Relaxed structures: ZrWO5

In ZrWO5, every Zr atom was replaced by V, Sn or Hf. Each began in the structure of ZrWO5, and the atoms and the lattice relaxed within its symmetry.

ZrWO5 (I4mm), unstable to distortion according to a learned potential, relaxed in PBEsol (VASP):
{"group": "I4mm", "cell": {"a": 5.303, "c": 9.725}, "sites": [["O", "2a", 0, 0, 0.0103], ["O", "8c", 0.24, 0.24, 0.2474], ["W", "2a", 0, 0, 0.197], ["Zr", "2a", 0, 0, 0.8031]]}

VWO5 (I4mm), unstable to distortion according to a learned potential, relaxed in PBEsol (VASP):
{"group": "I4mm", "cell": {"a": 5.087, "c": 8.924}, "sites": [["O", "2a", 0, 0, 0.997], ["O", "8c", 0.2474, 0.2474, 0.7514], ["V", "2a", 0, 0, 0.7969], ["W", "2a", 0, 0, 0.2007]]}

SnWO5 (I4mm), unstable to distortion according to a learned potential, relaxed in PBEsol (VASP):
{"group": "I4mm", "cell": {"a": 5.3, "c": 9.315}, "sites": [["O", "2a", 0, 0, 0.0088], ["O", "8c", 0.2411, 0.2411, 0.249], ["Sn", "2a", 0, 0, 0.7935], ["W", "2a", 0, 0, 0.2018]]}

HfWO5 (I4mm), unstable to distortion according to a learned potential, relaxed in PBE (CP2K):
{"group": "I4mm", "cell": {"a": 5.294, "c": 9.599}, "sites": [["Hf", "2a", 0, 0, 0.802], ["O", "2a", 0, 0, 0.0091], ["O", "8c", 0.2405, 0.2405, 0.2476], ["W", "2a", 0, 0, 0.1984]]}

VWO5 (I4mm), held on the lattice of ZrWO5, spin-polarized, relaxed in PBEsol (VASP):
{"group": "I4mm", "cell": {"a": 5.303, "c": 9.725}, "sites": [["O", "2a", 0, 0, 0.0066], ["O", "8c", 0.2491, 0.2491, 0.2499], ["V", "2a", 0, 0, 0.797], ["W", "2a", 0, 0, 0.1969]]}

VWO5 (I4mm), held on the lattice of ZrWO5, spin-polarized, relaxed in PBE (CP2K):
{"group": "I4mm", "cell": {"a": 5.332, "c": 9.746}, "sites": [["O", "2a", 0, 0, 0.0101], ["O", "8c", 0.2472, 0.2472, 0.2495], ["V", "2a", 0, 0, 0.7943], ["W", "2a", 0, 0, 0.1976]]}
